Crystal record: TaNb2Rh3 (P4/mmm)

The starting structure is a calculated one from the Alexandria database (agm003439009).

How was it computed?
The geometry is from PBEsol (420 eV cutoff) under symmetry constraints. Values from the machine-learned potential MACE-MPA-0 follow a separate relaxation.

Computing times, on virtual CPUs of a shared AMD EPYC server
Method | k-points | One run
PBEsol | 12×12×3 | 21 s on 1 CPU
r2SCAN | 12×12×3 | 24 s on 1 CPU
HSE06 | 10×10×3 | 37 s on 4 CPUs
HISS | 10×10×3 | 53 s on 4 CPUs
MACE-MPA-0 | n/a | under 1 s on 1 CPU
PBEsol+DMFT (w2dynamics) | 16×16×4 | not given
One run is the wall time to compute the 6-atom cell from scratch, at fixed geometry with those k-points, plus any analysis of its bands, orbitals and charges, which differs between methods. DMFT's k-points and times are for primitive cells, which can have fewer atoms, and one run covers its bands and all the iterations of its loop.

The plasma energy is the unscreened one, from the bands' slopes on the Fermi surface, which was sampled on a fine grid of its own, and not on the k-mesh. It is not the plasmon's energy, which is shifted by transitions between bands. Among metals that have been measured, Drude fits to optical data mostly come within 10% of such values for simple and noble metals. They are up to about 40% lower for transition metals and their compounds, and lower still for strongly correlated ones. The mean over directions is a root mean square. Spin-orbit coupling can matter with Ta: in tests on metals with 5d elements, it lowered the plasma energy by 5% typically and 17% at most. The resistivity is only the part that phonons cause in a perfect, ordered crystal, by the Boltzmann equation with harmonic phonons and no thermal expansion. In tests, half of 74 compounds measured 1.1 to 2 times r2SCAN's value, or 1.2 to 2.1 times PBEsol's, in part from their defects. A quarter measured more, carbides often several times as much, and a few about a third less than was computed. Spin-orbit coupling is left out, and can matter with Ta: in tests with Ta, W, Re, Ir and Pt, leaving it out put the resistivity 4 to 36% low. The mean over directions is the inverse of the mean conductivity, and is near a polycrystal's value.

Where are the atoms?
The crystal is tetragonal (P4/mmm). Its primitive cell in POSCAR format:
TaNb2Rh3
1.0
2.8331 0 0
0 2.8331 0
0 0 11.4753
Nb Rh Ta
2 3 1
Direct
0 0 0.3334
0 0 0.6666
0.5 0.5 0.5
0.5 0.5 0.1651
0.5 0.5 0.8349
0 0 0

What does the calculation predict?
Formation energy (eV/atom): PBEsol gives −0.447, MACE-MPA-0 gives −0.444
Volume per atom (Å³): PBEsol gives 15.35, MACE-MPA-0 gives 15.98
Resistivity from phonons at 300 K (mean over directions), in μΩ cm: PBEsol gives 15.8
Drude plasma energy (mean over directions), in eV: PBEsol gives 7.25

It has no band gap in PBEsol, and the states at the Fermi level are mainly Nb d and Rh d. It has none in HSE06 or HISS either. Dynamical mean-field theory (PBEsol+DMFT in w2dynamics; U = 3 eV and J = 0.48 eV on Nb d; U = 4.5 eV and J = 0.67 eV on Rh d) describes the paramagnet at 600 K. Such results depend on U and J. The paramagnet is a Fermi liquid. It has a mass enhancement of 1.1 and no large unscreened d moment.

What is known of its stability?
At 0 K, PBEsol finds no imaginary vibration in a supercell of 300 atoms, though r2SCAN in a DFT program finds an imaginary vibration in a supercell of 300 atoms, which may only come from too few k-points.